Relaxed structures: Sr6TeS4Se

Hydrostatic pressure was applied to Sr6TeS4Se. The atoms and the lattice relaxed at each pressure.

Sr6TeS4Se (C2/m), at 0.5 GPa, relaxed in HSE06 (VASP):
{"group": "C2/m", "cell": {"a": 7.569, "b": 13.098, "c": 7.565, "beta": 109.83}, "sites": [["S", "4g", 0, 0.3351, 0], ["S", "4h", 0, 0.1662, 0.5], ["Se", "2a", 0, 0, 0], ["Sr", "4i", 0.2423, 0, 0.7562], ["Sr", "8j", 0.243, 0.1775, 0.2465], ["Te", "2d", 0, 0.5, 0.5]]}

Sr6TeS4Se (C2/m), at 0.5 GPa, relaxed in PBEsol (GPAW):
{"group": "C2/m", "cell": {"a": 7.487, "b": 12.953, "c": 7.481, "beta": 109.82}, "sites": [["S", "4g", 0, 0.3358, 0], ["S", "4h", 0, 0.166, 0.5], ["Se", "2a", 0, 0, 0], ["Sr", "4i", 0.2423, 0, 0.7559], ["Sr", "8j", 0.243, 0.1776, 0.2462], ["Te", "2d", 0, 0.5, 0.5]]}

Sr6TeS4Se (C2/m), at 0.5 GPa, relaxed in r2SCAN (VASP):
{"group": "C2/m", "cell": {"a": 7.581, "b": 13.116, "c": 7.576, "beta": 109.8}, "sites": [["S", "4g", 0, 0.3352, 0], ["S", "4h", 0, 0.1662, 0.5], ["Se", "2a", 0, 0, 0], ["Sr", "4i", 0.2423, 0, 0.7562], ["Sr", "8j", 0.243, 0.1774, 0.2463], ["Te", "2d", 0, 0.5, 0.5]]}

Sr6TeS4Se (C2/m), at 1 GPa, relaxed in HSE06 (VASP):
{"group": "C2/m", "cell": {"a": 7.543, "b": 13.054, "c": 7.539, "beta": 109.83}, "sites": [["S", "4g", 0, 0.3353, 0], ["S", "4h", 0, 0.1661, 0.5], ["Se", "2a", 0, 0, 0], ["Sr", "4i", 0.2423, 0, 0.7561], ["Sr", "8j", 0.243, 0.1775, 0.2464], ["Te", "2d", 0, 0.5, 0.5]]}

Sr6TeS4Se (C2/m), at 1 GPa, relaxed in PBEsol (GPAW):
{"group": "C2/m", "cell": {"a": 7.462, "b": 12.912, "c": 7.457, "beta": 109.81}, "sites": [["S", "4g", 0, 0.3359, 0], ["S", "4h", 0, 0.166, 0.5], ["Se", "2a", 0, 0, 0], ["Sr", "4i", 0.2422, 0, 0.7558], ["Sr", "8j", 0.243, 0.1776, 0.2461], ["Te", "2d", 0, 0.5, 0.5]]}

Sr6TeS4Se (C2/m), at 1 GPa, relaxed in r2SCAN (VASP):
{"group": "C2/m", "cell": {"a": 7.556, "b": 13.072, "c": 7.551, "beta": 109.8}, "sites": [["S", "4g", 0, 0.3354, 0], ["S", "4h", 0, 0.1661, 0.5], ["Se", "2a", 0, 0, 0], ["Sr", "4i", 0.2423, 0, 0.7561], ["Sr", "8j", 0.243, 0.1774, 0.2463], ["Te", "2d", 0, 0.5, 0.5]]}

Sr6TeS4Se (C2/m), at 1.5 GPa, relaxed in HSE06 (VASP):
{"group": "C2/m", "cell": {"a": 7.519, "b": 13.011, "c": 7.515, "beta": 109.82}, "sites": [["S", "4g", 0, 0.3355, 0], ["S", "4h", 0, 0.1661, 0.5], ["Se", "2a", 0, 0, 0], ["Sr", "4i", 0.2423, 0, 0.7561], ["Sr", "8j", 0.243, 0.1775, 0.2463], ["Te", "2d", 0, 0.5, 0.5]]}

Sr6TeS4Se (C2/m), at 1.5 GPa, relaxed in PBEsol (GPAW):
{"group": "C2/m", "cell": {"a": 7.439, "b": 12.872, "c": 7.434, "beta": 109.81}, "sites": [["S", "4g", 0, 0.3361, 0], ["S", "4h", 0, 0.1659, 0.5], ["Se", "2a", 0, 0, 0], ["Sr", "4i", 0.2422, 0, 0.7557], ["Sr", "8j", 0.243, 0.1776, 0.246], ["Te", "2d", 0, 0.5, 0.5]]}

Sr6TeS4Se (C2/m), at 1.5 GPa, relaxed in r2SCAN (VASP):
{"group": "C2/m", "cell": {"a": 7.532, "b": 13.03, "c": 7.527, "beta": 109.79}, "sites": [["S", "4g", 0, 0.3355, 0], ["S", "4h", 0, 0.1661, 0.5], ["Se", "2a", 0, 0, 0], ["Sr", "4i", 0.2422, 0, 0.756], ["Sr", "8j", 0.243, 0.1774, 0.2462], ["Te", "2d", 0, 0.5, 0.5]]}

Sr6TeS4Se (C2/m), at 2 GPa, relaxed in HSE06 (VASP):
{"group": "C2/m", "cell": {"a": 7.495, "b": 12.971, "c": 7.491, "beta": 109.82}, "sites": [["S", "4g", 0, 0.3356, 0], ["S", "4h", 0, 0.166, 0.5], ["Se", "2a", 0, 0, 0], ["Sr", "4i", 0.2422, 0, 0.756], ["Sr", "8j", 0.243, 0.1775, 0.2462], ["Te", "2d", 0, 0.5, 0.5]]}

Sr6TeS4Se (C2/m), at 2 GPa, relaxed in PBEsol (GPAW):
{"group": "C2/m", "cell": {"a": 7.416, "b": 12.833, "c": 7.411, "beta": 109.8}, "sites": [["S", "4g", 0, 0.3363, 0], ["S", "4h", 0, 0.1659, 0.5], ["Se", "2a", 0, 0, 0], ["Sr", "4i", 0.2421, 0, 0.7557], ["Sr", "8j", 0.243, 0.1776, 0.246], ["Te", "2d", 0, 0.5, 0.5]]}

Sr6TeS4Se (C2/m), at 2 GPa, relaxed in r2SCAN (VASP):
{"group": "C2/m", "cell": {"a": 7.508, "b": 12.99, "c": 7.504, "beta": 109.79}, "sites": [["S", "4g", 0, 0.3357, 0], ["S", "4h", 0, 0.166, 0.5], ["Se", "2a", 0, 0, 0], ["Sr", "4i", 0.2422, 0, 0.756], ["Sr", "8j", 0.2429, 0.1774, 0.2461], ["Te", "2d", 0, 0.5, 0.5]]}
